Crystal record: PrLi2In (Fm-3m)

PrLi2In was modelled from PrAg2In (Fm-3m) by replacing Ag by Li.

We optimised the atoms and lattice with plane-wave PBEsol in VASP, keeping the symmetry. For comparison we relaxed it with the machine-learned potential SevenNet-l3i5 and r2SCAN (VASP).

Computing times, on virtual CPUs of a shared AMD EPYC server
Method | k-points | One run
PBEsol (VASP) | 10×10×10 | 74 s on 2 CPUs
r2SCAN (VASP) | 10×10×10 | 4.2 min on 6 CPUs
SevenNet-l3i5 | n/a | under 1 s on 1 CPU
One run is the wall time to compute the 4-atom cell from scratch, at fixed geometry with those k-points, plus any analysis of its bands, orbitals and charges, which differs between methods.

PBEsol: Without U the 4f levels lie too near the Fermi level. r2SCAN: Without U the 4f levels lie too near the Fermi level. Bulk PrLi2In was computed with parallel spins. At its relaxed geometry under PBEsol, the lower of two antiparallel starts ends within 15 meV per magnetic atom, so the true order is left open.

The crystal is cubic (Fm-3m). Its primitive cell in POSCAR format:
PrLi2In
1.0
0 3.4704 3.4704
3.4704 0 3.4704
3.4704 3.4704 0
Li In Pr
2 1 1
Direct
0.25 0.25 0.25
0.75 0.75 0.75
0.5 0.5 0.5
0 0 0

Property | Method and value
Formation energy (eV/atom) | PBEsol gives −0.233, SevenNet-l3i5 gives −0.332, r2SCAN gives −0.365
Spin moment per atom (μB) | PBEsol gives 0.55, r2SCAN gives 0.56
Volume per atom (Å³) | PBEsol gives 20.90, SevenNet-l3i5 gives 21.84, r2SCAN gives 22.30
Bulk modulus (GPa) | PBEsol gives 39, SevenNet-l3i5 gives 43

It has no band gap in PBEsol, and the states at the Fermi level are mainly Pr f. OFR2 in the program VASP has no result, as it failed a test of convergence. The hybrid HSE06 in the program VASP has no result, as it failed a test of convergence.

At 0 K, SevenNet-l3i5 finds no imaginary vibration in a supercell of 32 atoms.